Crystal record: Na2LiGdGa8 (P6/mmm)

The starting structure is that of Li3CeGa8 (P6/mmm), with Ce replaced by Gd, and the Li on one of its sites replaced by Na.

VASP relaxed the atoms and the lattice in PBE+U, with PBE PAW potentials (Li_sv, Na_pv, Ga_d, Gd), a 520 eV cutoff, Gaussian smearing of 0.1 eV, U = 6 eV on Gd f and 6×4×2 k-points along the computed cell's own vectors. The spins are collinear and spin–orbit coupling is left out, so no moment has an orbital part. An atom's moment is the part within a sphere round it, so the atoms' moments needn't add up to the cell's. In a test, a search of spin orders like the one below ended with antiparallel spins for three in four known antiferromagnets, and with parallel ones for seven in eight ferromagnets.

Computing times, on virtual CPUs of a shared server
Method | k-points | Work | Runs | Total CPU time
PBE+U (VASP) | 6×4×2 | 1 cell of 24 atoms, relaxed | 16 | 32 h
A total includes any relaxation, mostly from another method's geometry, and further runs for band edges, spin states, other properties or references, whose cells and meshes can differ.

The PBE+U formation energy is against the pure elements, each relaxed by the same method, and has no fitted corrections. In a test on known compounds, such values lay typically 0.05 eV per atom from measured enthalpies, and over 0.18 in one case of ten. It doesn't show whether the crystal is stable against other compounds.

The crystal is hexagonal (P6/mmm). Its 24-atom cell in POSCAR format:
Na2LiGdGa8
1.0
4.4135 0 0
0 7.6444 0
0 0 14.9089
Li Na Ga Gd
2 4 16 2
Direct
0 0 0.5
0.5 0.5 0.5
0 0 0.7391
0 0 0.2609
0.5 0.5 0.7391
0.5 0.5 0.2609
0 0.3333 0.8791
0 0.3333 0.6005
0 0.3333 0.3995
0 0.3333 0.1209
0.5 0.1667 0.8791
0.5 0.1667 0.6005
0.5 0.1667 0.3995
0.5 0.1667 0.1209
0.5 0.8333 0.8791
0.5 0.8333 0.6005
0.5 0.8333 0.3995
0.5 0.8333 0.1209
0 0.6667 0.8791
0 0.6667 0.6005
0 0.6667 0.3995
0 0.6667 0.1209
0 0 0
0.5 0.5 0

Spin moments in μB, in the same order of atoms:
PBE+U: 0.00 0.00 0.00 0.00 0.00 0.00 0.00 0.00 0.00 0.00 0.00 0.00 0.00 0.00 0.00 0.00 0.00 0.00 0.00 0.00 0.00 0.00 6.94 −6.94

Property | Method and value
Net spin moment of the 24-atom cell | PBE+U gives 0.00 μB
Formation energy | PBE+U gives −0.274 eV/atom
Volume | PBE+U gives 20.96 Å³ per atom

In PBE+U the state given has antiparallel spins that cancel, and no gap or one of under 0.1 eV. Its spins started with sizes of 7 μB on Gd. The cell was doubled to hold this order. The crystal was first relaxed from a start with parallel spins, and two other patterns of signs were then tried at that geometry. The lower lay 8 meV per atom of Gd below the first state, so it was relaxed in its turn and is the one given. The first had parallel spins, with a net moment of 14.27 μB for this cell. So small a difference leaves the true order open. The relaxation kept the symmetry of the atoms and their starting spins. Any distortions of under 0.02 Å were then averaged out.